Relaxed structures: GaAl2P2As

A uniaxial stress strained GaAl2P2As along [110]. Positive strain is tensile. Indices refer to the conventional cell of the ordered crystal (I-4m2). The atoms and the rest of the lattice relaxed, so that the only stress is the imposed one.

GaAl2P2As (I-4m2), relaxed in r2SCAN (VASP):
{"group": "I-4m2", "cell": {"a": 3.913, "c": 16.589}, "sites": [["Al", "4e", 0, 0, 0.3373], ["As", "2c", 0, 0.5, 0.25], ["Ga", "2a", 0, 0, 0], ["P", "4f", 0, 0.5, 0.5816]]}

GaAl2P2As (I-4m2), relaxed in PBEsol+D3 (GPAW):
{"group": "I-4m2", "cell": {"a": 3.906, "c": 16.541}, "sites": [["Al", "4e", 0, 0, 0.3372], ["As", "2c", 0, 0.5, 0.25], ["Ga", "2a", 0, 0, 0], ["P", "4f", 0, 0.5, 0.5821]]}

GaAl2P2As (I-4m2), relaxed in rSCAN (GPAW):
{"group": "I-4m2", "cell": {"a": 3.92, "c": 16.612}, "sites": [["Al", "4e", 0, 0, 0.337], ["As", "2c", 0, 0.5, 0.25], ["Ga", "2a", 0, 0, 0], ["P", "4f", 0, 0.5, 0.5822]]}

GaAl2P2As (I-4m2), +1.5% uniaxial strain along [110], relaxed in r2SCAN (VASP):
{"group": "F222", "cell": {"a": 5.508, "b": 5.617, "c": 16.513}, "sites": [["Al", "8g", 0, 0, 0.3373], ["As", "4d", 0.25, 0.25, 0.75], ["Ga", "4a", 0, 0, 0], ["P", "8h", 0.25, 0.25, 0.0817]]}

GaAl2P2As (I-4m2), +1.5% uniaxial strain along [110], relaxed in PBEsol (VASP):
{"group": "F222", "cell": {"a": 5.504, "b": 5.614, "c": 16.501}, "sites": [["Al", "8g", 0, 0, 0.3376], ["As", "4d", 0.25, 0.25, 0.75], ["Ga", "4a", 0, 0, 0], ["P", "8h", 0.25, 0.25, 0.0812]]}

GaAl2P2As (I-4m2), +1.5% uniaxial strain along [110], relaxed in PBEsol+D3 (GPAW):
{"group": "F222", "cell": {"a": 5.496, "b": 5.606, "c": 16.459}, "sites": [["Al", "8g", 0, 0, 0.3372], ["As", "4d", 0.25, 0.25, 0.75], ["Ga", "4a", 0, 0, 0], ["P", "8h", 0.25, 0.25, 0.0821]]}

GaAl2P2As (I-4m2), +1.5% uniaxial strain along [110], relaxed in rSCAN (GPAW):
{"group": "F222", "cell": {"a": 5.517, "b": 5.627, "c": 16.535}, "sites": [["Al", "8g", 0, 0, 0.337], ["As", "4d", 0.25, 0.25, 0.75], ["Ga", "4a", 0, 0, 0], ["P", "8h", 0.25, 0.25, 0.0822]]}

GaAl2P2As (I-4m2), +3% uniaxial strain along [110], relaxed in r2SCAN (VASP):
{"group": "F222", "cell": {"a": 5.484, "b": 5.7, "c": 16.441}, "sites": [["Al", "8g", 0, 0, 0.3372], ["As", "4d", 0.25, 0.25, 0.75], ["Ga", "4a", 0, 0, 0], ["P", "8h", 0.25, 0.25, 0.0817]]}

GaAl2P2As (I-4m2), +3% uniaxial strain along [110], relaxed in PBEsol (VASP):
{"group": "F222", "cell": {"a": 5.478, "b": 5.697, "c": 16.427}, "sites": [["Al", "8g", 0, 0, 0.3376], ["As", "4d", 0.25, 0.25, 0.75], ["Ga", "4a", 0, 0, 0], ["P", "8h", 0.25, 0.25, 0.0813]]}

GaAl2P2As (I-4m2), +3% uniaxial strain along [110], relaxed in PBEsol+D3 (GPAW):
{"group": "F222", "cell": {"a": 5.469, "b": 5.689, "c": 16.379}, "sites": [["Al", "8g", 0, 0, 0.3372], ["As", "4d", 0.25, 0.25, 0.75], ["Ga", "4a", 0, 0, 0], ["P", "8h", 0.25, 0.25, 0.0821]]}

GaAl2P2As (I-4m2), +3% uniaxial strain along [110], relaxed in rSCAN (GPAW):
{"group": "F222", "cell": {"a": 5.492, "b": 5.71, "c": 16.461}, "sites": [["Al", "8g", 0, 0, 0.3371], ["As", "4d", 0.25, 0.25, 0.75], ["Ga", "4a", 0, 0, 0], ["P", "8h", 0.25, 0.25, 0.0822]]}

GaAl2P2As (I-4m2), +4.5% uniaxial strain along [110], relaxed in r2SCAN (VASP):
{"group": "F222", "cell": {"a": 5.46, "b": 5.783, "c": 16.373}, "sites": [["Al", "8g", 0, 0, 0.3372], ["As", "4d", 0.25, 0.25, 0.75], ["Ga", "4a", 0, 0, 0], ["P", "8h", 0.25, 0.25, 0.0818]]}

GaAl2P2As (I-4m2), +4.5% uniaxial strain along [110], relaxed in PBEsol (VASP):
{"group": "F222", "cell": {"a": 5.454, "b": 5.78, "c": 16.356}, "sites": [["Al", "8g", 0, 0, 0.3376], ["As", "4d", 0.25, 0.25, 0.75], ["Ga", "4a", 0, 0, 0], ["P", "8h", 0.25, 0.25, 0.0813]]}

GaAl2P2As (I-4m2), +4.5% uniaxial strain along [110], relaxed in PBEsol+D3 (GPAW):
{"group": "F222", "cell": {"a": 5.443, "b": 5.772, "c": 16.304}, "sites": [["Al", "8g", 0, 0, 0.3372], ["As", "4d", 0.25, 0.25, 0.75], ["Ga", "4a", 0, 0, 0], ["P", "8h", 0.25, 0.25, 0.0821]]}

GaAl2P2As (I-4m2), +4.5% uniaxial strain along [110], relaxed in rSCAN (GPAW):
{"group": "F222", "cell": {"a": 5.469, "b": 5.793, "c": 16.392}, "sites": [["Al", "8g", 0, 0, 0.3371], ["As", "4d", 0.25, 0.25, 0.75], ["Ga", "4a", 0, 0, 0], ["P", "8h", 0.25, 0.25, 0.0823]]}

GaAl2P2As (I-4m2), +4.5% uniaxial strain along [110], other dimensions held, relaxed in r2SCAN (VASP):
{"group": "F222", "cell": {"a": 5.534, "b": 5.783, "c": 16.59}, "sites": [["Al", "8g", 0, 0, 0.3372], ["As", "4d", 0.25, 0.25, 0.75], ["Ga", "4a", 0, 0, 0], ["P", "8h", 0.25, 0.25, 0.0818]]}

GaAl2P2As (I-4m2), +4.5% uniaxial strain along [110], other dimensions held, relaxed in PBEsol (VASP):
{"group": "F222", "cell": {"a": 5.531, "b": 5.78, "c": 16.581}, "sites": [["Al", "8g", 0, 0, 0.3375], ["As", "4d", 0.25, 0.25, 0.75], ["Ga", "4a", 0, 0, 0], ["P", "8h", 0.25, 0.25, 0.0813]]}

GaAl2P2As (I-4m2), +4.5% uniaxial strain along [110], other dimensions held, relaxed in PBEsol+D3 (GPAW):
{"group": "F222", "cell": {"a": 5.524, "b": 5.772, "c": 16.541}, "sites": [["Al", "8g", 0, 0, 0.3372], ["As", "4d", 0.25, 0.25, 0.75], ["Ga", "4a", 0, 0, 0], ["P", "8h", 0.25, 0.25, 0.0821]]}

GaAl2P2As (I-4m2), +4.5% uniaxial strain along [110], other dimensions held, relaxed in rSCAN (GPAW):
{"group": "F222", "cell": {"a": 5.544, "b": 5.793, "c": 16.612}, "sites": [["Al", "8g", 0, 0, 0.337], ["As", "4d", 0.25, 0.25, 0.75], ["Ga", "4a", 0, 0, 0], ["P", "8h", 0.25, 0.25, 0.0822]]}
